Relaxed structures: Ti2Ni4CdGa

In Ti2Ni4CdGa, one Ga atom in 4 was replaced by Al, Zn or Ge. All runs used one cell of 32 atoms, in which the atoms and the lattice relaxed.

Ti2Ni4CdGa (P4/mmm), relaxed in PBEsol (our DFT code):
{"group": "P4/mmm", "cell": {"a": 4.193, "c": 5.935}, "sites": [["Cd", "1c", 0.5, 0.5, 0], ["Ga", "1d", 0.5, 0.5, 0.5], ["Ni", "4i", 0, 0.5, 0.2684], ["Ti", "1a", 0, 0, 0], ["Ti", "1b", 0, 0, 0.5]]}

Ti2Ni4CdGa (P4/mmm), relaxed in SG4 (VASP):
{"group": "P4/mmm", "cell": {"a": 4.201, "c": 5.943}, "sites": [["Cd", "1c", 0.5, 0.5, 0], ["Ga", "1d", 0.5, 0.5, 0.5], ["Ni", "4i", 0, 0.5, 0.2686], ["Ti", "1a", 0, 0, 0], ["Ti", "1b", 0, 0, 0.5]]}

Ti2Ni4CdGa (P4/mmm), relaxed in HSE06 (our DFT code):
{"group": "P4/mmm", "cell": {"a": 4.269, "c": 5.809}, "sites": [["Cd", "1c", 0.5, 0.5, 0], ["Ga", "1d", 0.5, 0.5, 0.5], ["Ni", "4i", 0, 0.5, 0.2659], ["Ti", "1a", 0, 0, 0], ["Ti", "1b", 0, 0, 0.5]]}

Al substituting for Ga in Ti2Ni4CdGa (P4/mmm), 1 in 4, relaxed in r2SCAN (our DFT code):
{"group": "I4/mmm", "cell": {"a": 8.42, "c": 11.944}, "sites": [["Al", "2b", 0, 0, 0.5], ["Cd", "4d", 0, 0.5, 0.25], ["Cd", "4e", 0, 0, 0.2529], ["Ga", "2a", 0, 0, 0], ["Ga", "4c", 0, 0.5, 0], ["Ni", "16n", 0, 0.248, 0.1167], ["Ni", "16n", 0, 0.2512, 0.3855], ["Ti", "8f", 0.25, 0.25, 0.25], ["Ti", "8h", 0.2498, 0.2498, 0]]}

Al substituting for Ga in Ti2Ni4CdGa (P4/mmm), 1 in 4, relaxed in PBEsol (our DFT code):
{"group": "I4/mmm", "cell": {"a": 8.412, "c": 11.793}, "sites": [["Al", "2b", 0, 0, 0.5], ["Cd", "4d", 0, 0.5, 0.25], ["Cd", "4e", 0, 0, 0.2529], ["Ga", "2a", 0, 0, 0], ["Ga", "4c", 0, 0.5, 0], ["Ni", "16n", 0, 0.2482, 0.1169], ["Ni", "16n", 0, 0.2513, 0.3853], ["Ti", "8f", 0.25, 0.25, 0.25], ["Ti", "8h", 0.2497, 0.2497, 0]]}

Al substituting for Ga in Ti2Ni4CdGa (P4/mmm), 1 in 4, relaxed in SG4 (VASP):
{"group": "I4/mmm", "cell": {"a": 8.426, "c": 11.817}, "sites": [["Al", "2a", 0, 0, 0], ["Cd", "4d", 0, 0.5, 0.25], ["Cd", "4e", 0, 0, 0.2476], ["Ga", "2b", 0, 0, 0.5], ["Ga", "4c", 0, 0.5, 0], ["Ni", "16n", 0, 0.2486, 0.3835], ["Ni", "16n", 0, 0.251, 0.1147], ["Ti", "8f", 0.25, 0.25, 0.25], ["Ti", "8h", 0.2498, 0.2498, 0.5]]}

Al substituting for Ga in Ti2Ni4CdGa (P4/mmm), 1 in 4, relaxed in HSE06 (our DFT code):
{"group": "I4/mmm", "cell": {"a": 8.54, "c": 11.608}, "sites": [["Al", "2a", 0, 0, 0], ["Cd", "4d", 0, 0.5, 0.25], ["Cd", "4e", 0, 0, 0.2476], ["Ga", "2b", 0, 0, 0.5], ["Ga", "4c", 0, 0.5, 0], ["Ni", "16n", 0, 0.2485, 0.3821], ["Ni", "16n", 0, 0.2505, 0.1158], ["Ti", "8f", 0.25, 0.25, 0.25], ["Ti", "8h", 0.2499, 0.2499, 0.5]]}

Zn substituting for Ga in Ti2Ni4CdGa (P4/mmm), 1 in 4, relaxed in r2SCAN (our DFT code):
{"group": "I4/mmm", "cell": {"a": 8.45, "c": 11.844}, "sites": [["Cd", "4d", 0, 0.5, 0.25], ["Cd", "4e", 0, 0, 0.2437], ["Ga", "2b", 0, 0, 0.5], ["Ga", "4c", 0, 0.5, 0], ["Ni", "16n", 0, 0.247, 0.3827], ["Ni", "16n", 0, 0.2566, 0.1158], ["Ti", "8f", 0.25, 0.25, 0.25], ["Ti", "8h", 0.248, 0.248, 0], ["Zn", "2a", 0, 0, 0]]}

Zn substituting for Ga in Ti2Ni4CdGa (P4/mmm), 1 in 4, relaxed in PBEsol (our DFT code):
{"group": "I4/mmm", "cell": {"a": 8.426, "c": 11.734}, "sites": [["Cd", "4d", 0, 0.5, 0.25], ["Cd", "4e", 0, 0, 0.2547], ["Ga", "2a", 0, 0, 0], ["Ga", "4c", 0, 0.5, 0], ["Ni", "16n", 0, 0.2481, 0.1168], ["Ni", "16n", 0, 0.2548, 0.3838], ["Ti", "8f", 0.25, 0.25, 0.25], ["Ti", "8h", 0.2483, 0.2483, 0.5], ["Zn", "2b", 0, 0, 0.5]]}

Zn substituting for Ga in Ti2Ni4CdGa (P4/mmm), 1 in 4, relaxed in SG4 (VASP):
{"group": "I4/mmm", "cell": {"a": 8.441, "c": 11.76}, "sites": [["Cd", "4d", 0, 0.5, 0.25], ["Cd", "4e", 0, 0, 0.2455], ["Ga", "2b", 0, 0, 0.5], ["Ga", "4c", 0, 0.5, 0], ["Ni", "16n", 0, 0.2483, 0.3833], ["Ni", "16n", 0, 0.2545, 0.1161], ["Ti", "8f", 0.25, 0.25, 0.25], ["Ti", "8h", 0.2484, 0.2484, 0], ["Zn", "2a", 0, 0, 0]]}

Zn substituting for Ga in Ti2Ni4CdGa (P4/mmm), 1 in 4, relaxed in HSE06 (our DFT code):
{"group": "I4/mmm", "cell": {"a": 8.545, "c": 11.607}, "sites": [["Cd", "4d", 0, 0.5, 0.25], ["Cd", "4e", 0, 0, 0.2584], ["Ga", "2a", 0, 0, 0], ["Ga", "4c", 0, 0.5, 0], ["Ni", "16n", 0, 0.2451, 0.1185], ["Ni", "16n", 0, 0.2584, 0.3835], ["Ti", "8f", 0.25, 0.25, 0.25], ["Ti", "8h", 0.2472, 0.2472, 0.5], ["Zn", "2b", 0, 0, 0.5]]}

Ge substituting for Ga in Ti2Ni4CdGa (P4/mmm), 1 in 4, relaxed in r2SCAN (our DFT code):
{"group": "I4/mmm", "cell": {"a": 8.261, "c": 12.464}, "sites": [["Cd", "4d", 0, 0.5, 0.25], ["Cd", "4e", 0, 0, 0.2397], ["Ga", "2a", 0, 0, 0], ["Ga", "4c", 0, 0.5, 0], ["Ge", "2b", 0, 0, 0.5], ["Ni", "16n", 0, 0.241, 0.3822], ["Ni", "16n", 0, 0.2566, 0.1117], ["Ti", "8f", 0.25, 0.25, 0.25], ["Ti", "8h", 0.2499, 0.2499, 0.5]]}

Ge substituting for Ga in Ti2Ni4CdGa (P4/mmm), 1 in 4, relaxed in PBEsol (our DFT code):
{"group": "I4/mmm", "cell": {"a": 8.253, "c": 12.297}, "sites": [["Cd", "4d", 0, 0.5, 0.25], ["Cd", "4e", 0, 0, 0.2428], ["Ga", "2a", 0, 0, 0], ["Ga", "4c", 0, 0.5, 0], ["Ge", "2b", 0, 0, 0.5], ["Ni", "16n", 0, 0.2433, 0.3832], ["Ni", "16n", 0, 0.2541, 0.1129], ["Ti", "8f", 0.25, 0.25, 0.25], ["Ti", "8h", 0.2498, 0.2498, 0]]}

Ge substituting for Ga in Ti2Ni4CdGa (P4/mmm), 1 in 4, relaxed in SG4 (VASP):
{"group": "I4/mmm", "cell": {"a": 8.292, "c": 12.237}, "sites": [["Cd", "4d", 0, 0.5, 0.25], ["Cd", "4e", 0, 0, 0.2441], ["Ga", "2a", 0, 0, 0], ["Ga", "4c", 0, 0.5, 0], ["Ge", "2b", 0, 0, 0.5], ["Ni", "16n", 0, 0.2441, 0.3839], ["Ni", "16n", 0, 0.253, 0.1134], ["Ti", "8f", 0.25, 0.25, 0.25], ["Ti", "8h", 0.2496, 0.2496, 0]]}

Ge substituting for Ga in Ti2Ni4CdGa (P4/mmm), 1 in 4, relaxed in HSE06 (our DFT code) (doubtful: it relaxed to a cell whose proportions differ from the given one's by over 8%):
{"group": "I4/mmm", "cell": {"a": 8.515, "c": 11.682}, "sites": [["Cd", "4d", 0, 0.5, 0.25], ["Cd", "4e", 0, 0, 0.2572], ["Ga", "2b", 0, 0, 0.5], ["Ga", "4c", 0, 0.5, 0], ["Ge", "2a", 0, 0, 0], ["Ni", "16n", 0, 0.2422, 0.1173], ["Ni", "16n", 0, 0.2541, 0.3845], ["Ti", "8f", 0.25, 0.25, 0.25], ["Ti", "8h", 0.2479, 0.2479, 0.5]]}
